Monoclinic Mg4Zn3CdS8 from first principles

This crystal was derived from MgZnTe2 (I-42d) by replacing 25% of the Zn by Cd in an ordered pattern, then replacing Te by S.

HSE06: hybrid DFT (VASP), gave the structure
r2SCAN: meta-GGA DFT (VASP), relaxed for itself
PET-MAD-S 1.6: machine-learned potential, relaxed for itself

Computing times, on virtual CPUs of a shared Intel Xeon server
Method | k-points | One run
HSE06 (VASP) | 3×3×2 | 6.3 min on 12 CPUs
r2SCAN (VASP) | 4×4×3 | 4.3 min on 4 CPUs
r2SCAN+rVV10 (VASP) | 4×4×3 | 12 min on 2 CPUs
TM (VASP) | 4×4×3 | 11 min on 2 CPUs
HSEsol (VASP) | 2×2×2 | 2.7 min on 6 CPUs
PET-MAD-S 1.6 | n/a | under 1 s on 1 CPU
One run is the wall time to compute the 16-atom cell from scratch, at fixed geometry with those k-points, plus any analysis of its bands, orbitals and charges, which differs between methods. Semilocal runs correct the energies, forces and stresses of HSE06 (VASP) for a coarse k-mesh, and a single run's time leaves them out.

The formation energy's elemental references include the S8 molecule. The HSE06 k-mesh is coarse, which can put its gap about 0.05 eV off.

The crystal is monoclinic (C2). Its primitive cell in fractional coordinates:
a, b, c = 6.855, 6.855, 7.921 Å; α, β, γ = 90°, 90°, 70.55°
Mg 0.5 0 0.25
Mg 0.0004 0.5004 0.75
Mg 0.0008 0.9989 0.9951
Mg 0.4989 0.5008 0.5049
Cd 0.0002 0.5002 0.25
Zn 0.4993 0.9993 0.75
Zn 0.5 0.5 0.995
Zn 0 0 0.505
S 0.3906 0.3771 0.2434
S 0.8669 0.878 0.7434
S 0.8749 0.3629 0.5084
S 0.382 0.8678 0.9932
S 0.8771 0.8906 0.2566
S 0.378 0.3669 0.7566
S 0.8629 0.3749 0.9916
S 0.3678 0.882 0.5068

At 0 K, PET-MAD-S 1.6 finds no imaginary vibration in a supercell of 64 atoms.

Property | Method and value
Band gap (eV) | HSE06 gives 3.69, r2SCAN gives 3.17
Formation energy (eV/atom) | HSE06 gives −1.209, r2SCAN gives −1.282, PET-MAD-S 1.6 gives −1.313
Volume per atom (Å³) | HSE06 gives 21.94, r2SCAN gives 21.74, PET-MAD-S 1.6 gives 21.77
Bulk modulus (GPa) | PET-MAD-S 1.6 gives 65

In HSE06 the gap is direct; the valence edge is mainly S p; the conduction edge is mainly S s and Zn s.